Relaxed structures: Pt3NiSi4

Biaxial strain was applied to Pt3NiSi4 in the (001) plane. Positive strain is tensile. Indices refer to the conventional cell of the ordered crystal (Pmc21). The atoms and the rest of the lattice relaxed, so that the only stress is the imposed one.

Pt3NiSi4 (Pmc21), -1.5% biaxial strain in the (001) plane, relaxed in PBE (VASP):
{"group": "Pmc2_1", "cell": {"a": 3.504, "b": 11.71, "c": 5.606}, "sites": [["Ni", "2a", 0, 0.2219, 0.0003], ["Pt", "2a", 0, 0.2751, 0.5022], ["Pt", "2b", 0.5, 0.0333, 0.9952], ["Pt", "2b", 0.5, 0.4704, 0.5077], ["Si", "2a", 0, 0.0863, 0.685], ["Si", "2a", 0, 0.408, 0.1686], ["Si", "2b", 0.5, 0.1697, 0.3078], ["Si", "2b", 0.5, 0.3284, 0.8333]]}

Pt3NiSi4 (Pmc21), -0.75% biaxial strain in the (001) plane, relaxed in PBE (VASP):
{"group": "Pmc2_1", "cell": {"a": 3.531, "b": 11.8, "c": 5.567}, "sites": [["Ni", "2a", 0, 0.2225, 0.0001], ["Pt", "2a", 0, 0.2749, 0.5018], ["Pt", "2b", 0.5, 0.0329, 0.9961], ["Pt", "2b", 0.5, 0.4701, 0.5079], ["Si", "2a", 0, 0.0863, 0.6854], ["Si", "2a", 0, 0.4087, 0.1688], ["Si", "2b", 0.5, 0.1704, 0.3071], ["Si", "2b", 0.5, 0.3283, 0.8328]]}

Pt3NiSi4 (Pmc21), +0.75% biaxial strain in the (001) plane, relaxed in PBE (VASP):
{"group": "Pmc2_1", "cell": {"a": 3.584, "b": 11.978, "c": 5.486}, "sites": [["Ni", "2a", 0, 0.2241, 0.0002], ["Pt", "2a", 0, 0.2745, 0.501], ["Pt", "2b", 0.5, 0.0318, 0.9976], ["Pt", "2b", 0.5, 0.4695, 0.5079], ["Si", "2a", 0, 0.0864, 0.6869], ["Si", "2a", 0, 0.4103, 0.1696], ["Si", "2b", 0.5, 0.1717, 0.3047], ["Si", "2b", 0.5, 0.3284, 0.832]]}

Pt3NiSi4 (Pmc21), +1.5% biaxial strain in the (001) plane, relaxed in PBE (VASP):
{"group": "Pmc2_1", "cell": {"a": 3.611, "b": 12.067, "c": 5.442}, "sites": [["Ni", "2a", 0, 0.2253, 0.0004], ["Pt", "2a", 0, 0.2741, 0.5009], ["Pt", "2b", 0.5, 0.031, 0.9983], ["Pt", "2b", 0.5, 0.4692, 0.5077], ["Si", "2a", 0, 0.0865, 0.6881], ["Si", "2a", 0, 0.4112, 0.1704], ["Si", "2b", 0.5, 0.1727, 0.3024], ["Si", "2b", 0.5, 0.3284, 0.8318]]}

Pt3NiSi4 (Pmc21), +1.5% biaxial strain in the (001) plane, other dimensions held, relaxed in PBE (VASP):
{"group": "Pmc2_1", "cell": {"a": 3.611, "b": 12.067, "c": 5.526}, "sites": [["Ni", "2a", 0, 0.2252, 0.9983], ["Pt", "2a", 0, 0.2738, 0.4988], ["Pt", "2b", 0.5, 0.0314, 0.9995], ["Pt", "2b", 0.5, 0.4699, 0.5097], ["Si", "2a", 0, 0.0863, 0.6888], ["Si", "2a", 0, 0.4106, 0.171], ["Si", "2b", 0.5, 0.1716, 0.304], ["Si", "2b", 0.5, 0.3287, 0.8299]]}
